Relaxed structures: La3Zn2Ga

One point defect at a time was put into La3Zn2Ga: La-on-Zn antisite; Ga vacancy; La vacancy (next to 4 Ga and 4 Zn). The perfect cell has 24 atoms. Its lattice was held, and the atoms relaxed.

La3Zn2Ga (Cmmm), relaxed in r2SCAN:
{"group": "Cmmm", "cell": {"a": 5.309, "b": 15.982, "c": 3.77}, "sites": [["Ga", "2c", 0, 0.5, 0.5], ["La", "2a", 0, 0, 0], ["La", "4i", 0, 0.3352, 0], ["Zn", "4j", 0, 0.171, 0.5]]}

A neutral La-on-Zn antisite in La3Zn2Ga (Cmmm), 24-atom cell, relaxed in r2SCAN:
24
Lattice="-2.6544 -7.9912 -3.7698 -2.6544 7.9912 -3.7698 5.3087 0 -7.5396" pbc="T T T"
La 0.005 0.043 -11.303
La 2.496 2.596 -11.345
La 2.642 -2.503 -11.18
La 2.671 7.819 -11.247
Zn 2.715 -5.305 -9.705
Ga -2.702 0.117 -9.534
Zn 0 -2.677 -9.424
Zn 0 2.745 -9.424
Zn 2.699 5.138 -9.373
Ga 2.702 0.117 -9.315
La 0.16 -5.38 -7.709
La -2.642 -2.503 -7.669
La 2.638 -2.669 -7.565
La -0.005 0.043 -7.546
La -2.496 2.596 -7.504
La 0.017 5.322 -7.515
La 2.494 2.611 -7.37
La -2.654 -4.796 -5.655
Zn -0.045 -2.854 -5.706
Ga 2.654 -0.105 -5.655
Ga -2.654 -0.016 -5.655
Zn -2.654 5.137 -5.655
Zn -0.061 2.686 -5.374
La -0.017 -0.172 -3.832

A neutral La-on-Zn antisite in La3Zn2Ga (Cmmm), 24-atom cell, relaxed in PBEsol:
24
Lattice="-2.6131 -7.8407 -3.6987 -2.6131 7.8407 -3.6987 5.2263 0 -7.3975" pbc="T T T"
La 0.009 0.053 -11.098
La 2.475 2.56 -11.132
La 2.603 -2.478 -10.992
La 2.631 7.671 -11.048
Zn 2.67 -5.227 -9.485
Ga -2.644 0.099 -9.338
Zn 0 -2.586 -9.247
Ga 2.644 0.099 -9.155
Zn 0 2.679 -9.247
Zn 2.639 5.082 -9.188
La 0.141 -5.269 -7.559
La -2.603 -2.478 -7.502
La 2.603 -2.63 -7.439
La -0.009 0.053 -7.395
La -2.475 2.56 -7.362
La 0.011 5.211 -7.356
La 2.472 2.571 -7.236
Zn -0.026 -2.759 -5.607
La -2.613 -4.757 -5.548
Ga 2.613 -0.116 -5.548
Ga -2.613 -0.018 -5.548
Zn -2.613 5.074 -5.548
Zn -0.057 2.614 -5.31
La -0.018 -0.17 -3.747

A neutral Ga vacancy in La3Zn2Ga (Cmmm), 24-atom cell, relaxed in r2SCAN:
{"group": "C2/m", "cell": {"a": 9.221, "b": 15.982, "c": 9.221, "beta": 109.7}, "sites": [["Ga", "2d", 0, 0.5, 0.5], ["Ga", "4i", 0.2485, 0, 0.7527], ["La", "4i", 0.1241, 0, 0.3737], ["La", "4i", 0.1277, 0.5, 0.8764], ["La", "8j", 0.1248, 0.3351, 0.3747], ["La", "8j", 0.1252, 0.1659, 0.8751], ["Zn", "4g", 0, 0.3308, 0], ["Zn", "4h", 0, 0.1699, 0.5], ["Zn", "8j", 0.2498, 0.171, 0.2506]]}

A neutral Ga vacancy in La3Zn2Ga (Cmmm), 24-atom cell, relaxed in PBEsol:
{"group": "C2/m", "cell": {"a": 9.057, "b": 15.681, "c": 9.057, "beta": 109.52}, "sites": [["Ga", "2a", 0, 0, 0], ["Ga", "4i", 0.2488, 0, 0.7517], ["La", "4i", 0.1226, 0.5, 0.8685], ["La", "4i", 0.1319, 0, 0.3786], ["La", "8j", 0.1238, 0.3353, 0.3766], ["La", "8j", 0.1247, 0.1659, 0.8746], ["Zn", "4g", 0, 0.333, 0], ["Zn", "4h", 0, 0.1675, 0.5], ["Zn", "8j", 0.2477, 0.1706, 0.2489]]}

A neutral La vacancy (next to 4 Ga and 4 Zn) in La3Zn2Ga (Cmmm), 24-atom cell, relaxed in r2SCAN:
{"group": "C2/m", "cell": {"a": 9.221, "b": 15.982, "c": 9.221, "beta": 109.7}, "sites": [["Ga", "4i", 0.0332, 0.5, 0.8505], ["Ga", "4i", 0.1356, 0, 0.4634], ["La", "2d", 0, 0.5, 0.5], ["La", "4g", 0, 0.3221, 0], ["La", "4h", 0, 0.2035, 0.5], ["La", "4i", 0.1761, 0, 0.8218], ["La", "8j", 0.2055, 0.1275, 0.2147], ["Zn", "8j", 0.1547, 0.1942, 0.8513], ["Zn", "8j", 0.1605, 0.3671, 0.3468]]}

A neutral La vacancy (next to 4 Ga and 4 Zn) in La3Zn2Ga (Cmmm), 24-atom cell, relaxed in PBEsol:
{"group": "C2/m", "cell": {"a": 9.057, "b": 15.681, "c": 9.057, "beta": 109.52}, "sites": [["Ga", "4i", 0.0302, 0.5, 0.8502], ["Ga", "4i", 0.1367, 0, 0.4669], ["La", "2d", 0, 0.5, 0.5], ["La", "4g", 0, 0.3227, 0], ["La", "4h", 0, 0.2041, 0.5], ["La", "4i", 0.1725, 0, 0.8257], ["La", "8j", 0.2072, 0.1287, 0.2177], ["Zn", "8j", 0.1551, 0.1946, 0.8523], ["Zn", "8j", 0.1617, 0.3672, 0.347]]}
